Crystal record: C14H4Te12 (P-1)

C14H4Te12 was derived from C14H4S12 (P-1) by replacing S by Te.

How was it computed?
The geometry is from r2SCAN+D3(BJ) (our DFT code, 500 eV cutoff) under symmetry constraints. Single-point runs followed with the hybrid HSE06+D3(BJ) (VASP).

Computing times, on virtual CPUs of a shared AMD EPYC server
Method | k-points | One run
r2SCAN+D3(BJ) (our DFT code) | 5×5×3 | 3.9 min on 4 CPUs
r2SCAN+D3(BJ) (VASP) | 5×5×3 | not given
MS0 (VASP) | 5×5×3 | not given
r2SCAN+rVV10 (VASP) | 5×5×3 | not given
HSEsol+SOC (our DFT code) | 3×3×2 | 7.6 min on 16 CPUs
HSE06+D3(BJ) (VASP) | 3×3×2 | not given
One run is the wall time to compute the 30-atom cell from scratch, at fixed geometry with those k-points, plus any analysis of its bands, orbitals and charges, which differs between methods. Semilocal runs correct the energies, forces and stresses of HSEsol+SOC (our DFT code) for a coarse k-mesh, and a single run's time leaves them out.

Spin-orbit coupling is left out of the properties listed below, though the crystal holds Te. The formation energy's elemental references include diamond-cubic C.

Where are the atoms?
The crystal is triclinic, P-1 (No. 2), with a = 6.881 Å, b = 6.909 Å, c = 14.030 Å, α = 98.4°, β = 103.3°, γ = 100.3°. Its sites are H 2i (0.318, 0.355, 0.6009), 2i (0.275, 0.656, 0.5320); C 2i (0.255, 0.345, 0.5214), 2i (0.326, 0.144, 0.3208), 2i (0.597, 0.144, 0.1775), 2i (0.721, 0.101, 0.1207), 2i (0.004, 0.916, 0.0184), 2i (0.233, 0.508, 0.4844), 2i (0.308, 0.310, 0.2848); Te 2i (0.193, 0.056, 0.4336), 2i (0.482, 0.037, 0.7223), 2i (0.818, 0.283, 0.0240), 2i (0.159, 0.161, 0.8787), 2i (0.125, 0.502, 0.3311), 2i (0.473, 0.403, 0.1844).

What does the calculation predict?
Property | Method and value
Band gap (eV) | r2SCAN+D3(BJ) gives 0.35, HSE06+D3(BJ) gives 0.90
Formation energy (eV/atom) | r2SCAN+D3(BJ) gives 0.634
Volume per atom (Å³) | r2SCAN+D3(BJ) gives 20.87

In r2SCAN+D3(BJ) the gap is indirect; the valence edge is mainly Te p and C p; the conduction edge is mainly Te p and C p. r2SCAN+rVV10 in our DFT code has no result, as its relaxation didn't settle in 14 steps. The hybrid HSE06+D3(BJ) in our DFT code has no result, as its relaxation didn't settle in 14 steps.

What is known of its stability?
In r2SCAN+D3(BJ) it is unstable against its elements.